Relaxed structures: SiC

The amount of In in SiC was varied, by putting it in place of one Si atom (site 7 of 8) in cells of 48 and 16 atoms. In each cell the atoms and the lattice relaxed.

In substituting for Si (site 7 of 8) in SiC (R3m), 4.17% In, relaxed in PBE (VASP):
48
Lattice="-4.6714 -2.6972 -0.0001 -4.6713 2.697 -0.0001 1.5567 -0.8988 -20.4088" pbc="T T T"
Si -4.677 -0.901 -20.368
Si -1.558 -0.893 -20.368
Si -3.11 1.796 -20.368
C -4.674 -0.9 -18.458
C -1.558 -0.896 -18.458
C -3.113 1.797 -18.458
Si -6.229 0.001 -17.839
Si -3.115 0 -17.839
Si 0 0 -17.839
C -6.229 0 -15.936
C -3.115 0 -15.936
C 0.001 0 -15.936
Si -3.115 -1.797 -15.312
Si -4.672 0.899 -15.312
Si -1.557 0.899 -15.313
C -3.114 -1.797 -13.412
C -4.672 0.898 -13.412
C -1.556 0.898 -13.412
Si -4.671 -0.899 -12.78
Si -1.557 -0.899 -12.78
Si -3.114 1.798 -12.788
C -4.671 -0.899 -10.872
C -1.557 -0.899 -10.872
C -3.114 1.798 -10.89
Si -3.114 -1.806 -10.252
Si -4.664 0.903 -10.252
Si -1.564 0.903 -10.252
C -3.114 -1.816 -8.356
C -4.656 0.908 -8.356
C -1.573 0.908 -8.356
Si -6.205 0.014 -7.715
Si -3.114 -0.027 -7.714
Si -0.024 0.014 -7.714
C -3.114 -0.211 -5.851
C -6.046 0.105 -5.851
C -0.183 0.106 -5.851
Si -4.671 -0.899 -5.11
Si -1.557 -0.899 -5.11
In -3.114 1.798 -5.09
C -4.672 -0.899 -3.176
C -1.557 -0.899 -3.176
C -3.115 1.798 -2.941
Si -3.115 -1.79 -2.493
Si -4.678 0.895 -2.493
Si -1.551 0.895 -2.493
C -3.115 -1.78 -0.583
C -4.687 0.89 -0.583
C -1.542 0.89 -0.583

In substituting for Si (site 7 of 8) in SiC (R3m), 12.5% In, spin-polarized, relaxed in PBE (VASP):
16
Lattice="-3.1276 0 0 1.5638 -2.7086 0 1.5638 0.9029 21.0478" pbc="T T T"
Si 0 0 0.205
C 0 0 2.114
Si 0 -1.806 2.732
C 0 -1.806 4.635
Si -1.564 -0.903 5.255
C -1.564 -0.903 7.158
Si 0 0 7.783
C 0 0 9.691
Si -1.564 -0.903 10.31
C 1.564 -0.903 12.214
Si 0 -1.806 12.848
C 0 -1.806 14.701
In 0 0 15.928
C 0 0 18.135
Si 1.564 -0.903 18.721
C 1.564 -0.903 20.628
